Relaxed structures: TaMo3S4Se4

Sheets with different numbers of layers were taken from layered TaMo3S4Se4, stacked as in the bulk. Each sheet stands free in vacuum, and its atoms and in-plane lattice relaxed.

TaMo3S4Se4 (Pm), relaxed in rVV10:
{"group": "Pm", "cell": {"a": 7.407, "b": 3.336, "c": 9.954, "beta": 98.18}, "sites": [["Mo", "1a", 0.3269, 0, 0.3346], ["Mo", "1b", 0.0879, 0.5, 0.0876], ["Mo", "1b", 0.5728, 0.5, 0.582], ["S", "1a", 0.0032, 0, 0.2465], ["S", "1a", 0.503, 0, 0.7476], ["S", "1b", 0.5682, 0.5, 0.3379], ["S", "1b", 0.7582, 0.5, 0.0029], ["Se", "1a", 0.3513, 0, 0.0811], ["Se", "1a", 0.8351, 0, 0.5722], ["Se", "1b", 0.1026, 0.5, 0.8294], ["Se", "1b", 0.2271, 0.5, 0.5065], ["Ta", "1a", 0.8331, 0, 0.837]]}

A sheet of TaMo3S4Se4 (Pm), 1 layer, relaxed in r2SCAN+D3(BJ):
12
Lattice="3.2903 0 0 0 11.3658 0 0 0 16.4973" pbc="T T F"
Se 1.645 4.698 6.5
S 0 7.568 6.741
S 0 1.87 6.755
S 1.645 10.472 6.772
Mo 0 3.777 8.198
Mo 1.645 6.578 8.203
Mo 1.645 0.996 8.289
Ta 0 9.503 8.258
S 1.645 4.71 9.68
Se 0 7.494 9.908
Se 0 1.963 9.95
Se 1.645 10.46 9.992

A sheet of TaMo3S4Se4 (Pm), 1 layer, relaxed in rVV10:
12
Lattice="3.3339 0 0 0 11.5145 0 0 0 16.4973" pbc="T T F"
Se 1.667 4.76 6.464
S 0 1.894 6.733
S 0 7.668 6.717
S 1.667 10.608 6.751
Mo 0 3.826 8.195
Mo 1.667 6.667 8.199
Mo 1.667 1.01 8.289
Ta 0 9.624 8.255
S 1.667 4.774 9.696
Se 0 7.593 9.941
Se 0 1.989 9.983
Se 1.667 10.594 10.023

A sheet of TaMo3S4Se4 (Pm), 2 layers, relaxed in r2SCAN+D3(BJ):
24
Lattice="3.288 0 0 0 11.3606 0 0 0 22.8265" pbc="T T F"
Se 1.644 4.696 6.528
S 0 1.882 6.777
S 0 7.568 6.752
S 1.644 10.479 6.774
Mo 0 3.784 8.232
Mo 1.644 6.579 8.223
Mo 1.644 1.005 8.308
Ta 0 9.507 8.269
S 1.644 4.719 9.714
Se 0 7.499 9.911
Se 0 1.965 9.973
Se 1.644 10.464 9.994
Se 1.644 8.486 12.834
S 1.644 2.884 13.071
S 0 5.654 13.055
S 0 11.354 13.062
Mo 0 7.556 14.513
Mo 1.644 10.364 14.522
Ta 0 1.92 14.57
Mo 1.644 4.777 14.583
S 1.644 8.491 16.001
Se 0 11.28 16.229
Se 1.644 2.883 16.298
Se 0 5.736 16.251

A sheet of TaMo3S4Se4 (Pm), 2 layers, relaxed in rVV10:
24
Lattice="3.3338 0 0 0 11.5171 0 0 0 22.8265" pbc="T T F"
Se 1.667 4.758 6.466
S 0 1.907 6.731
S 0 7.67 6.7
S 1.667 10.622 6.726
Mo 0 3.834 8.206
Mo 1.667 6.668 8.191
Ta 0 9.633 8.236
Mo 1.667 1.019 8.282
S 1.667 4.785 9.707
Se 0 7.6 9.915
Se 0 1.991 9.983
Se 1.667 10.605 9.998
Se 1.667 8.606 12.825
S 1.667 2.923 13.073
S 0 5.733 13.057
S 0 11.514 13.065
Mo 0 7.661 14.537
Mo 1.667 10.511 14.547
Ta 0 1.947 14.593
Mo 1.667 4.844 14.607
S 1.667 8.61 16.045
Se 0 5.815 16.309
Se 0 11.439 16.288
Se 1.667 2.923 16.356
